Relaxed structures from a DFT study of Te on P's site in InP (F-43m)

They can include metastable forms, forms that only their symmetry keeps from distorting, and reference structures, such as a clean host or a free molecule. Many lattices were held, and may come from another functional.

A supercell with the defect (32 In, 31 P and 1 Te atoms, charge +1), relaxed in r2SCAN:
64
Lattice="0 11.8937 0 -11.8937 0 0 0 0 11.8937" pbc="T T T"
In -5.93 -0.001 0.001
In -2.991 2.972 0.001
In -0.001 5.963 0.001
In -8.921 8.902 0.001
Te -10.406 1.487 1.486
P -4.459 1.488 1.486
P -7.399 4.495 1.502
P -1.519 4.495 1.47
P -10.406 7.434 1.486
P -4.459 7.434 1.486
P -7.399 10.374 1.469
P -1.52 10.374 1.502
In -2.992 -0.001 2.975
In -5.931 2.972 2.974
In -8.921 5.962 2.975
In -2.994 5.965 2.984
In -5.929 8.9 2.983
In -0.001 8.902 2.974
In -0.163 3.135 3.137
In -8.759 11.729 3.137
P -7.399 1.504 4.493
P -1.52 1.471 4.493
P -10.39 4.495 4.493
P -4.46 4.464 4.462
P -7.43 7.434 4.462
P -1.489 7.435 4.463
P -10.423 10.374 4.493
P -4.458 10.405 4.462
In -0.001 -0.001 5.966
In -8.921 2.972 5.965
In -2.994 2.982 5.967
In -5.946 5.948 5.95
In -0.01 5.965 5.967
In -8.912 8.9 5.967
In -2.977 8.917 5.951
In -5.929 11.884 5.967
P -10.406 1.488 7.433
P -4.459 1.488 7.433
P -7.429 4.465 7.432
P -1.489 4.464 7.434
P -10.406 7.434 7.433
P -4.459 7.434 7.432
P -7.429 10.405 7.433
P -1.489 10.405 7.432
In -8.921 -0.001 8.904
In -5.928 2.982 8.902
In -0.001 2.972 8.904
In -2.977 5.948 8.919
In -8.912 5.965 8.902
In -5.945 8.917 8.919
In -0.01 8.9 8.902
In -2.993 11.884 8.902
P -7.398 1.471 10.372
P -1.519 1.504 10.373
P -10.422 4.495 10.372
P -4.458 4.464 10.403
P -7.429 7.436 10.403
P -1.489 7.433 10.403
P -10.39 10.374 10.372
P -4.46 10.405 10.403
In -8.758 3.135 11.732
In -0.164 11.729 11.732
In -5.929 5.965 11.885
In -2.994 8.9 11.886

A supercell with the defect (108 In, 107 P and 1 Te atoms, charge +1), relaxed in r2SCAN:
216
Lattice="0 17.8406 0 -17.8406 0 0 0 0 17.8406" pbc="T T T"
In -11.868 0.004 0.004
In -2.999 2.97 0.004
In -17.837 5.972 0.003
In -14.871 14.842 0.003
Te -16.354 1.487 1.487
P -10.391 1.487 1.487
P -4.476 1.487 1.487
P -13.341 4.5 1.501
P -7.433 4.463 1.487
P -1.526 4.499 1.472
P -16.354 7.449 1.486
P -10.391 7.45 1.493
P -4.476 7.45 1.48
P -13.377 10.407 1.487
P -7.434 10.407 1.487
P -1.49 10.407 1.487
P -16.354 13.365 1.487
P -10.391 13.365 1.48
P -4.476 13.364 1.494
P -13.341 16.315 1.472
P -1.527 16.314 1.503
P -7.434 16.351 1.487
In -3 0.003 2.971
In -11.869 2.97 2.97
In -5.955 2.98 2.98
In -14.871 5.972 2.97
In -8.915 5.951 2.976
In -3.007 5.98 2.98
In -11.89 8.925 2.976
In -5.954 8.928 2.978
In -0.006 8.928 2.98
In -14.861 11.885 2.98
In -8.913 11.886 2.978
In -2.977 11.888 2.977
In -17.838 14.84 2.971
In -11.86 14.834 2.98
In -5.953 14.863 2.977
In -8.912 17.834 2.98
In -0.169 3.141 3.143
In -14.699 17.671 3.143
P -13.341 1.502 4.499
P -7.434 1.487 4.463
P -1.526 1.47 4.5
P -16.339 4.499 4.499
P -10.404 4.463 4.462
P -4.464 4.464 4.464
P -13.378 7.437 4.462
P -7.434 7.436 4.464
P -1.49 7.438 4.464
P -16.354 10.407 4.463
P -10.405 10.407 4.464
P -4.463 10.407 4.464
P -13.377 13.376 4.464
P -7.434 13.378 4.464
P -1.49 13.376 4.463
P -16.371 16.314 4.5
P -10.403 16.35 4.464
P -4.464 16.351 4.464
In -11.892 5.949 5.949
In -2.976 14.864 5.95
In -17.838 0.003 5.974
In -14.871 2.97 5.972
In -8.915 2.977 5.95
In -3.007 2.98 5.981
In -5.951 5.952 5.952
In -0.007 5.98 5.981
In -14.864 8.925 5.95
In -8.92 8.921 5.951
In -2.979 8.924 5.952
In -11.888 11.89 5.952
In -5.948 11.893 5.951
In -0.003 11.888 5.951
In -14.861 14.833 5.981
In -8.917 14.862 5.952
In -11.86 17.834 5.98
In -5.953 17.837 5.951
P -16.354 1.487 7.449
P -10.391 1.494 7.449
P -4.476 1.48 7.45
P -13.378 4.463 7.437
P -7.434 4.464 7.436
P -1.49 4.464 7.438
P -16.347 7.45 7.449
P -10.407 7.434 7.434
P -4.462 7.436 7.436
P -13.377 10.407 7.436
P -7.434 10.407 7.435
P -1.49 10.407 7.436
P -16.361 13.364 7.45
P -10.405 13.378 7.436
P -4.461 13.38 7.434
P -13.377 16.35 7.438
P -7.434 16.35 7.436
P -1.49 16.351 7.438
In -11.89 2.977 8.925
In -5.954 2.978 8.928
In -0.006 2.98 8.929
In -14.864 5.95 8.925
In -8.92 5.951 8.921
In -2.979 5.952 8.924
In -11.889 8.921 8.921
In -5.949 8.922 8.922
In -0.004 8.928 8.928
In -14.862 11.886 8.928
In -8.919 11.892 8.922
In -2.978 11.893 8.921
In -11.888 14.862 8.924
In -5.948 14.863 8.921
In -0.003 14.863 8.926
In -14.861 17.834 8.929
In -8.913 17.836 8.928
In -2.977 17.837 8.926
P -13.377 1.487 10.407
P -7.434 1.487 10.407
P -1.49 1.487 10.407
P -16.354 4.464 10.407
P -10.404 4.464 10.407
P -4.462 4.464 10.407
P -13.377 7.436 10.407
P -7.434 7.435 10.407
P -1.49 7.436 10.407
P -16.354 10.407 10.407
P -10.405 10.407 10.407
P -4.462 10.407 10.407
P -13.377 13.378 10.407
P -7.434 13.379 10.407
P -1.49 13.378 10.407
P -16.354 16.351 10.407
P -10.405 16.351 10.407
P -4.463 16.35 10.407
In -14.861 2.98 11.886
In -8.913 2.979 11.886
In -2.977 2.977 11.889
In -11.888 5.953 11.89
In -5.947 5.951 11.893
In -0.003 5.951 11.889
In -14.862 8.928 11.886
In -8.918 8.922 11.892
In -2.977 8.921 11.893
In -11.889 11.893 11.893
In -5.949 11.892 11.892
In -0.004 11.886 11.886
In -14.864 14.864 11.889
In -8.919 14.863 11.893
In -2.979 14.862 11.89
In -11.89 17.838 11.889
In -5.954 17.836 11.886
In -0.006 17.834 11.886
P -16.354 1.487 13.365
P -10.391 1.48 13.364
P -4.476 1.494 13.364
P -13.376 4.464 13.376
P -7.433 4.464 13.378
P -1.489 4.463 13.377
P -16.36 7.45 13.364
P -10.405 7.436 13.378
P -4.46 7.434 13.38
P -13.377 10.407 13.378
P -7.433 10.407 13.379
P -1.49 10.407 13.378
P -16.347 13.365 13.365
P -10.406 13.38 13.38
P -4.462 13.378 13.378
P -13.378 16.352 13.377
P -7.434 16.351 13.378
P -1.49 16.35 13.376
In -14.87 0.004 14.842
In -17.837 2.97 14.842
In -11.86 2.981 14.833
In -14.86 5.981 14.833
In -0.007 14.834 14.834
In -3.007 17.834 14.834
In -5.952 2.977 14.864
In -2.976 5.949 14.865
In -8.916 5.953 14.861
In -11.888 8.924 14.861
In -5.947 8.921 14.863
In -0.003 8.926 14.863
In -14.864 11.889 14.864
In -8.919 11.893 14.863
In -2.979 11.89 14.862
In -11.891 14.865 14.865
In -5.951 14.862 14.862
In -8.915 17.838 14.863
P -13.341 1.472 16.314
P -1.526 1.502 16.315
P -16.368 4.5 16.314
P -10.402 4.464 16.35
P -13.376 7.438 16.35
P -16.339 16.315 16.315
P -7.433 1.487 16.351
P -4.463 4.463 16.351
P -7.433 7.436 16.35
P -1.489 7.437 16.351
P -16.354 10.407 16.351
P -10.404 10.407 16.35
P -4.462 10.407 16.35
P -13.378 13.377 16.351
P -7.434 13.378 16.35
P -1.49 13.376 16.351
P -10.404 16.352 16.351
P -4.464 16.35 16.35
In -14.699 3.141 17.673
In -0.17 17.671 17.673
In -8.912 2.98 17.834
In -11.86 5.981 17.834
In -5.952 5.95 17.837
In -14.861 8.928 17.834
In -8.913 8.928 17.835
In -2.977 8.925 17.837
In -11.89 11.889 17.837
In -5.954 11.886 17.836
In -0.006 11.886 17.834
In -3.007 14.833 17.834
In -8.915 14.864 17.837
In -5.955 17.834 17.834

A supercell with the defect (32 In, 31 P and 1 Te atoms, charge +1), relaxed in HSE06 with r2SCAN's correction to the forces for the k-mesh:
64
Lattice="0 11.8446 0 -11.8446 0 0 0 0 11.8446" pbc="T T T"
In -5.907 -0.001 0.001
In -2.979 2.961 0.001
In -0.001 5.937 0.001
In -8.885 8.865 0.001
Te -10.362 1.481 1.479
P -4.441 1.482 1.48
P -7.369 4.475 1.495
P -1.512 4.474 1.465
P -10.363 7.403 1.48
P -4.441 7.404 1.479
P -7.37 10.332 1.464
P -1.512 10.332 1.496
In -2.978 0 2.961
In -5.907 2.96 2.962
In -8.884 5.937 2.962
In -2.98 5.94 2.97
In -5.905 8.864 2.97
In -0.001 8.865 2.962
In -0.16 3.119 3.122
In -8.726 11.683 3.122
P -4.442 4.446 4.444
P -7.399 7.403 4.443
P -1.483 7.405 4.444
P -4.44 10.362 4.443
P -7.371 1.497 4.473
P -1.512 1.466 4.474
P -10.348 4.474 4.474
P -10.38 10.332 4.474
In -0.001 0 5.941
In -8.885 2.96 5.941
In -2.981 2.969 5.942
In -5.921 5.924 5.925
In -0.009 5.94 5.941
In -8.875 8.864 5.942
In -2.965 8.881 5.926
In -5.905 11.836 5.941
P -10.363 1.481 7.403
P -4.441 1.481 7.402
P -7.399 4.446 7.401
P -1.482 4.445 7.403
P -10.363 7.404 7.402
P -4.441 7.404 7.402
P -7.399 10.362 7.403
P -1.483 10.362 7.402
In -8.884 -0.001 8.869
In -5.904 2.969 8.865
In -0.001 2.96 8.869
In -8.876 5.94 8.866
In -2.964 5.924 8.882
In -5.92 8.881 8.882
In -0.009 8.864 8.866
In -2.98 11.836 8.866
P -7.369 1.466 10.33
P -1.512 1.497 10.332
P -10.378 4.475 10.331
P -10.347 10.332 10.331
P -4.44 4.446 10.36
P -7.399 7.405 10.36
P -1.482 7.403 10.36
P -4.442 10.362 10.36
In -8.723 3.12 11.685
In -0.161 11.683 11.686
In -5.905 5.94 11.837
In -2.981 8.864 11.837

A supercell with the defect (32 In, 31 P and 1 Te atoms, charge +1), relaxed in PBEsol with r2SCAN's correction to the forces for the k-mesh:
64
Lattice="0 11.8636 0 -11.8636 0 0 0 0 11.8636" pbc="T T T"
In -5.917 0 0.001
In -2.984 2.965 0.002
In 0 5.946 0.001
In -8.899 8.878 0.002
Te -10.378 1.484 1.48
P -4.448 1.484 1.482
P -7.378 4.485 1.499
P -1.515 4.483 1.464
P -10.38 7.415 1.483
P -4.448 7.416 1.482
P -7.381 10.348 1.464
P -1.517 10.347 1.501
In -2.984 -0.001 2.967
In -5.917 2.965 2.966
In -8.898 5.946 2.966
In -2.985 5.949 2.975
In -5.914 8.879 2.974
In -0.002 8.878 2.968
In -0.162 3.124 3.129
In -8.739 11.7 3.129
P -7.411 7.415 4.45
P -7.381 1.502 4.481
P -1.516 1.465 4.483
P -10.362 4.483 4.482
P -4.448 4.453 4.45
P -1.487 7.416 4.453
P -10.4 10.347 4.483
P -4.447 10.378 4.452
In -5.931 5.933 5.933
In -2.972 8.893 5.937
In -8.9 2.964 5.951
In -2.985 2.974 5.951
In -0.009 5.949 5.95
In -8.89 8.878 5.951
In -5.915 11.855 5.95
In -0.002 11.862 5.952
P -10.38 1.484 7.415
P -4.448 1.484 7.414
P -7.41 4.453 7.412
P -1.484 4.453 7.414
P -10.38 7.416 7.413
P -4.45 7.414 7.415
P -7.411 10.379 7.414
P -1.487 10.377 7.414
In -8.898 0 8.883
In -5.913 2.976 8.879
In 0 2.966 8.883
In -2.967 5.933 8.896
In -8.889 5.95 8.879
In -5.931 8.897 8.896
In -0.009 8.879 8.88
In -2.985 11.855 8.881
P -7.378 1.467 10.344
P -1.515 1.502 10.347
P -10.396 4.485 10.345
P -10.361 10.348 10.346
P -4.446 4.454 10.376
P -7.41 7.417 10.376
P -1.484 7.415 10.377
P -4.449 10.379 10.377
In -8.735 3.127 11.703
In -0.162 11.7 11.705
In -5.913 5.95 11.854
In -2.985 8.878 11.856
